Mg2Pd3Sn (P-3m1)

The starting structure is a calculated one from the Alexandria database (agm003417911).

How was it computed?
r2SCAN: meta-GGA DFT (our DFT code), gave the structure
PBEsol: plane-wave DFT (our DFT code), relaxed for itself

Computing times, on virtual CPUs of a shared AMD EPYC server
Method | k-points | One run
r2SCAN (our DFT code) | 9×9×6 | 32 s on 1 CPU
PBEsol (our DFT code) | 9×9×6 | 23 s on 1 CPU
r2SCAN+D3(BJ)-ATM (our DFT code) | 9×9×6 | 28 s on 1 CPU
OFR2 (VASP) | 9×9×6 | not given
HSE06 (our DFT code) | 7×7×5 | 38 s on 4 CPUs
One run is the wall time to compute the 6-atom cell from scratch, at fixed geometry with those k-points, plus any analysis of its bands, orbitals and charges, which differs between methods.

The plasma energy is the unscreened one, from the bands' slopes on the Fermi surface, which was sampled on a fine grid of its own, and not on the k-mesh. It is not the plasmon's energy, which is shifted by transitions between bands. Among metals that have been measured, Drude fits to optical data mostly come within 10% of such values for simple and noble metals. They are up to about 40% lower for transition metals and their compounds, and lower still for strongly correlated ones. The mean over directions is a root mean square. The resistivity is only the part that phonons cause in a perfect, ordered crystal, by the Boltzmann equation with harmonic phonons and no thermal expansion. In tests, half of 74 compounds measured 1.1 to 2 times r2SCAN's value, or 1.2 to 2.1 times PBEsol's, in part from their defects. A quarter measured more, carbides often several times as much, and a few about a third less than was computed. The mean over directions is the inverse of the mean conductivity, and is near a polycrystal's value.

Where are the atoms?
data_Mg2Pd3Sn
_symmetry_space_group_name_H-M 'P-3m1'
_symmetry_Int_Tables_number 164
_cell_length_a 4.537
_cell_length_b 4.537
_cell_length_c 5.517
_cell_angle_alpha 90
_cell_angle_beta 90
_cell_angle_gamma 120
loop_
_atom_site_label
_atom_site_fract_x
_atom_site_fract_y
_atom_site_fract_z
Mg1 0.3333 0.6667 0.1621
Pd1 0 0 0
Pd2 0.6667 0.3333 0.3324
Sn1 0 0 0.5

What is known of its stability?
At 0 K, r2SCAN finds no imaginary vibration in a supercell of 108 atoms.

What does the calculation predict?
Formation energy (eV/atom): r2SCAN gives −0.697, PBEsol gives −0.706
Volume per atom (Å³): r2SCAN gives 16.39, PBEsol gives 16.16
Resistivity from phonons at 300 K (mean over directions), in μΩ cm: r2SCAN gives 8.5, PBEsol gives 8.6
Drude plasma energy (mean over directions), in eV: r2SCAN gives 6.98, PBEsol gives 6.84

It has no band gap in r2SCAN. It has none in HSE06 either.